TaVC2 (Pmmn)

This crystal was built from TaNbC2 (Pmmn; itself made from TaC by substitution) by replacing Nb by V.

The geometry is from r2SCAN (our DFT code, 500 eV cutoff) under symmetry constraints. Single-point runs followed with the hybrid HSE06 (our DFT code) and the hybrid HSE12s+SOC (our DFT code). Values from PBEsol (our DFT code) follow a separate relaxation.

Computing times, on virtual CPUs of a shared Intel Xeon server
Method | k-points | One run
r2SCAN (our DFT code) | 13×9×6 | 2.1 min on 1 CPU
PBEsol (our DFT code) | 13×9×6 | 72 s on 1 CPU
rSCAN (VASP) | 13×9×6 | not given
HSE06 (our DFT code) | 11×7×5 | 94 s on 4 CPUs
HSE12s+SOC (our DFT code) | 11×7×5 | 8.9 min on 12 CPUs
PBEsol+DMFT (w2dynamics) | 12×8×6 | not given
One run is the wall time to compute the 8-atom cell from scratch, at fixed geometry with those k-points, plus any analysis of its bands, orbitals and charges, which differs between methods. DMFT's k-points and times are for primitive cells, which can have fewer atoms, and one run covers its bands and all the iterations of its loop.

The formation energy's elemental references include diamond-cubic C. HSE06 tends to make a metal's bands too wide and its moments too large, so a GGA is often nearer to measurement. HSE12s+SOC tends to make a metal's bands too wide and its moments too large, so a GGA is often nearer to measurement. HSE12s is a refit of the screened hybrid HSE06, with more exact exchange of half the range. The density of states is a broadened average over interpolated bands, and can be 20% or more from the value at the Fermi level itself.

{"space_group": "Pmmn (No. 59, origin choice 1)", "abc_angstrom": [3.065, 4.332, 6.101], "angles": [90, 90, 90], "sites": [["C", "2b", 0, 0.5, 0.1306], ["C", "2b", 0.5, 0, 0.3856], ["V", "2a", 0, 0, 0.6159], ["Ta", "2a", 0, 0, 0.1357]]}

At 0 K, PBEsol finds an imaginary vibration in a supercell of 192 atoms, which may only come from too few k-points.

Property | Method and value
Formation energy (eV/atom) | r2SCAN gives −0.633, PBEsol gives −0.569
Volume per atom (Å³) | r2SCAN gives 10.13, PBEsol gives 9.94
Bulk modulus (GPa) | PBEsol gives 326
Density of states at E_F (states/eV per atom) | r2SCAN gives 0.45, HSE06 gives 0.35, PBEsol gives 0.45, HSE12s+SOC gives 0.36
Shear modulus (GPa) | PBEsol gives 215
Debye temperature from elasticity (K) | PBEsol gives 688
Highest phonon at Γ (cm⁻¹) | PBEsol gives 690

It has no band gap in r2SCAN, and the states at the Fermi level are mainly V d and Ta d. It has none in HSE06 or HSE12s+SOC either. Dynamical mean-field theory (PBEsol+DMFT in w2dynamics; U = 4.9 eV and J = 0.64 eV on V d) describes the paramagnet at 600 K. Such results depend on U and J. The paramagnet is a Fermi liquid. It has a mass enhancement of 1.2 and no large unscreened d moment.